Relaxed structures: La2Rh4Ge3Si

In La2Rh4Ge3Si, one Rh atom in 16 (site 1 of 3) was replaced by Ag or Au. All runs used one cell of 40 atoms, in which the atoms and the lattice relaxed.

La2Rh4Ge3Si (P-4m2), relaxed in r2SCAN+D3(BJ)-ATM:
{"group": "P-4m2", "cell": {"a": 4.256, "c": 10.044}, "sites": [["Ge", "1c", 0.5, 0.5, 0.5], ["Ge", "2g", 0, 0.5, 0.1288], ["La", "2g", 0, 0.5, 0.7427], ["Rh", "1a", 0, 0, 0], ["Rh", "1b", 0.5, 0.5, 0], ["Rh", "2g", 0, 0.5, 0.3774], ["Si", "1d", 0, 0, 0.5]]}

La2Rh4Ge3Si (P-4m2), relaxed in HSE06:
{"group": "P-4m2", "cell": {"a": 4.258, "c": 10.016}, "sites": [["Ge", "1c", 0.5, 0.5, 0.5], ["Ge", "2g", 0, 0.5, 0.128], ["La", "2g", 0, 0.5, 0.7414], ["Rh", "1a", 0, 0, 0], ["Rh", "1b", 0.5, 0.5, 0], ["Rh", "2g", 0, 0.5, 0.3777], ["Si", "1d", 0, 0, 0.5]]}

La2Rh4Ge3Si (P-4m2), relaxed in HSE12s:
{"group": "P-4m2", "cell": {"a": 4.256, "c": 9.975}, "sites": [["Ge", "1c", 0.5, 0.5, 0.5], ["Ge", "2g", 0, 0.5, 0.1278], ["La", "2g", 0, 0.5, 0.7423], ["Rh", "1a", 0, 0, 0], ["Rh", "1b", 0.5, 0.5, 0], ["Rh", "2g", 0, 0.5, 0.3785], ["Si", "1d", 0, 0, 0.5]]}

Ag substituting for Rh (site 1 of 3) in La2Rh4Ge3Si (P-4m2), 1 in 16, relaxed in r2SCAN:
{"group": "I-4m2", "cell": {"a": 8.562, "c": 20.203}, "sites": [["Ag", "2a", 0, 0, 0], ["Ge", "8h", 0.2498, 0.2502, 0.25], ["Ge", "8i", 0, 0.2496, 0.5644], ["Ge", "8i", 0, 0.2606, 0.0672], ["La", "8i", 0, 0.2467, 0.3709], ["La", "8i", 0, 0.2527, 0.8706], ["Rh", "2b", 0, 0, 0.5], ["Rh", "4f", 0, 0.5, 0.5006], ["Rh", "8g", 0.2491, 0.2491, 0.5], ["Rh", "8i", 0, 0.2498, 0.1897], ["Rh", "8i", 0, 0.2506, 0.6893], ["Si", "2c", 0, 0.5, 0.25], ["Si", "2d", 0, 0.5, 0.75], ["Si", "4e", 0, 0, 0.2498]]}

Ag substituting for Rh (site 1 of 3) in La2Rh4Ge3Si (P-4m2), 1 in 16, relaxed in PBEsol:
{"group": "I-4m2", "cell": {"a": 8.48, "c": 20.113}, "sites": [["Ag", "2a", 0, 0, 0], ["Ge", "8h", 0.2498, 0.2502, 0.25], ["Ge", "8i", 0, 0.2498, 0.5651], ["Ge", "8i", 0, 0.2601, 0.0676], ["La", "8i", 0, 0.2468, 0.371], ["La", "8i", 0, 0.2526, 0.8707], ["Rh", "2b", 0, 0, 0.5], ["Rh", "4f", 0, 0.5, 0.5008], ["Rh", "8g", 0.2493, 0.2493, 0.5], ["Rh", "8i", 0, 0.2498, 0.1895], ["Rh", "8i", 0, 0.2505, 0.6889], ["Si", "2c", 0, 0.5, 0.25], ["Si", "2d", 0, 0.5, 0.75], ["Si", "4e", 0, 0, 0.2498]]}

Ag substituting for Rh (site 1 of 3) in La2Rh4Ge3Si (P-4m2), 1 in 16, relaxed in r2SCAN+D3(BJ)-ATM:
{"group": "I-4m2", "cell": {"a": 8.533, "c": 20.15}, "sites": [["Ag", "2a", 0, 0, 0], ["Ge", "8h", 0.2498, 0.2502, 0.25], ["Ge", "8i", 0, 0.2497, 0.5646], ["Ge", "8i", 0, 0.2604, 0.0673], ["La", "8i", 0, 0.2468, 0.3709], ["La", "8i", 0, 0.2525, 0.8707], ["Rh", "2b", 0, 0, 0.5], ["Rh", "4f", 0, 0.5, 0.5006], ["Rh", "8g", 0.2491, 0.2491, 0.5], ["Rh", "8i", 0, 0.2498, 0.1896], ["Rh", "8i", 0, 0.2506, 0.6891], ["Si", "2c", 0, 0.5, 0.25], ["Si", "2d", 0, 0.5, 0.75], ["Si", "4e", 0, 0, 0.2498]]}

Ag substituting for Rh (site 1 of 3) in La2Rh4Ge3Si (P-4m2), 1 in 16, relaxed in HSE06:
{"group": "I-4m2", "cell": {"a": 8.547, "c": 20.059}, "sites": [["Ag", "2a", 0, 0, 0], ["Ge", "8h", 0.2496, 0.2504, 0.25], ["Ge", "8i", 0, 0.2498, 0.5643], ["Ge", "8i", 0, 0.2617, 0.0671], ["La", "8i", 0, 0.2464, 0.3706], ["La", "8i", 0, 0.2531, 0.8702], ["Rh", "2b", 0, 0, 0.5], ["Rh", "4f", 0, 0.5, 0.5009], ["Rh", "8g", 0.2485, 0.2485, 0.5], ["Rh", "8i", 0, 0.2496, 0.1898], ["Rh", "8i", 0, 0.2504, 0.6895], ["Si", "2c", 0, 0.5, 0.25], ["Si", "2d", 0, 0.5, 0.75], ["Si", "4e", 0, 0, 0.2498]]}

Ag substituting for Rh (site 1 of 3) in La2Rh4Ge3Si (P-4m2), 1 in 16, relaxed in HSE12s:
{"group": "I-4m2", "cell": {"a": 8.549, "c": 19.96}, "sites": [["Ag", "2a", 0, 0, 0], ["Ge", "8h", 0.2496, 0.2504, 0.25], ["Ge", "8i", 0, 0.2497, 0.5641], ["Ge", "8i", 0, 0.2617, 0.0671], ["La", "8i", 0, 0.2464, 0.3712], ["La", "8i", 0, 0.2529, 0.8708], ["Rh", "2b", 0, 0, 0.5], ["Rh", "4f", 0, 0.5, 0.5009], ["Rh", "8g", 0.2482, 0.2482, 0.5], ["Rh", "8i", 0, 0.2495, 0.1903], ["Rh", "8i", 0, 0.2505, 0.6899], ["Si", "2c", 0, 0.5, 0.25], ["Si", "2d", 0, 0.5, 0.75], ["Si", "4e", 0, 0, 0.25]]}

Au substituting for Rh (site 1 of 3) in La2Rh4Ge3Si (P-4m2), 1 in 16, relaxed in r2SCAN:
{"group": "I-4m2", "cell": {"a": 8.53, "c": 20.328}, "sites": [["Au", "2a", 0, 0, 0], ["Ge", "8h", 0.2497, 0.2503, 0.75], ["Ge", "8i", 0, 0.2509, 0.5646], ["Ge", "8i", 0, 0.2605, 0.0681], ["La", "8i", 0, 0.2464, 0.3703], ["La", "8i", 0, 0.2513, 0.8702], ["Rh", "2b", 0, 0, 0.5], ["Rh", "4f", 0, 0.5, 0.5004], ["Rh", "8g", 0.2498, 0.2498, 0.5], ["Rh", "8i", 0, 0.25, 0.1898], ["Rh", "8i", 0, 0.2508, 0.6888], ["Si", "2c", 0, 0.5, 0.25], ["Si", "2d", 0, 0.5, 0.75], ["Si", "4e", 0, 0, 0.25]]}

Au substituting for Rh (site 1 of 3) in La2Rh4Ge3Si (P-4m2), 1 in 16, relaxed in PBEsol:
{"group": "I-4m2", "cell": {"a": 8.453, "c": 20.221}, "sites": [["Au", "2a", 0, 0, 0], ["Ge", "8h", 0.2497, 0.2503, 0.75], ["Ge", "8i", 0, 0.2509, 0.5652], ["Ge", "8i", 0, 0.2606, 0.0685], ["La", "8i", 0, 0.2464, 0.3706], ["La", "8i", 0, 0.2514, 0.8705], ["Rh", "2b", 0, 0, 0.5], ["Rh", "4f", 0, 0.5, 0.5005], ["Rh", "8g", 0.2498, 0.2498, 0], ["Rh", "8i", 0, 0.2499, 0.1896], ["Rh", "8i", 0, 0.2506, 0.6885], ["Si", "2c", 0, 0.5, 0.25], ["Si", "2d", 0, 0.5, 0.75], ["Si", "4e", 0, 0, 0.2501]]}

Au substituting for Rh (site 1 of 3) in La2Rh4Ge3Si (P-4m2), 1 in 16, relaxed in r2SCAN+D3(BJ)-ATM:
{"group": "I-4m2", "cell": {"a": 8.499, "c": 20.282}, "sites": [["Au", "2a", 0, 0, 0], ["Ge", "8h", 0.2497, 0.2503, 0.75], ["Ge", "8i", 0, 0.251, 0.5647], ["Ge", "8i", 0, 0.2604, 0.0682], ["La", "8i", 0, 0.2465, 0.3704], ["La", "8i", 0, 0.2512, 0.8703], ["Rh", "2b", 0, 0, 0.5], ["Rh", "4f", 0, 0.5, 0.5004], ["Rh", "8g", 0.2499, 0.2499, 0.5], ["Rh", "8i", 0, 0.25, 0.1897], ["Rh", "8i", 0, 0.2508, 0.6886], ["Si", "2c", 0, 0.5, 0.25], ["Si", "2d", 0, 0.5, 0.75], ["Si", "4e", 0, 0, 0.2501]]}

Au substituting for Rh (site 1 of 3) in La2Rh4Ge3Si (P-4m2), 1 in 16, relaxed in HSE06:
{"group": "I-4m2", "cell": {"a": 8.494, "c": 20.272}, "sites": [["Au", "2a", 0, 0, 0], ["Ge", "8h", 0.2497, 0.2503, 0.75], ["Ge", "8i", 0, 0.2518, 0.5643], ["Ge", "8i", 0, 0.2614, 0.0684], ["La", "8i", 0, 0.2461, 0.3697], ["La", "8i", 0, 0.2514, 0.8694], ["Rh", "2b", 0, 0, 0.5], ["Rh", "4f", 0, 0.5, 0.5003], ["Rh", "8g", 0.2497, 0.2497, 0], ["Rh", "8i", 0, 0.2501, 0.19], ["Rh", "8i", 0, 0.2506, 0.6888], ["Si", "2c", 0, 0.5, 0.25], ["Si", "2d", 0, 0.5, 0.75], ["Si", "4e", 0, 0, 0.2501]]}

Au substituting for Rh (site 1 of 3) in La2Rh4Ge3Si (P-4m2), 1 in 16, relaxed in HSE12s:
{"group": "I-4m2", "cell": {"a": 8.495, "c": 20.175}, "sites": [["Au", "2a", 0, 0, 0], ["Ge", "8h", 0.2498, 0.2502, 0.75], ["Ge", "8i", 0, 0.2518, 0.5642], ["Ge", "8i", 0, 0.2617, 0.0684], ["La", "8i", 0, 0.2459, 0.3704], ["La", "8i", 0, 0.2514, 0.8699], ["Rh", "2b", 0, 0, 0.5], ["Rh", "4f", 0, 0.5, 0.5003], ["Rh", "8g", 0.2499, 0.2499, 0], ["Rh", "8i", 0, 0.2499, 0.1905], ["Rh", "8i", 0, 0.2507, 0.6893], ["Si", "2c", 0, 0.5, 0.25], ["Si", "2d", 0, 0.5, 0.75], ["Si", "4e", 0, 0, 0.2502]]}
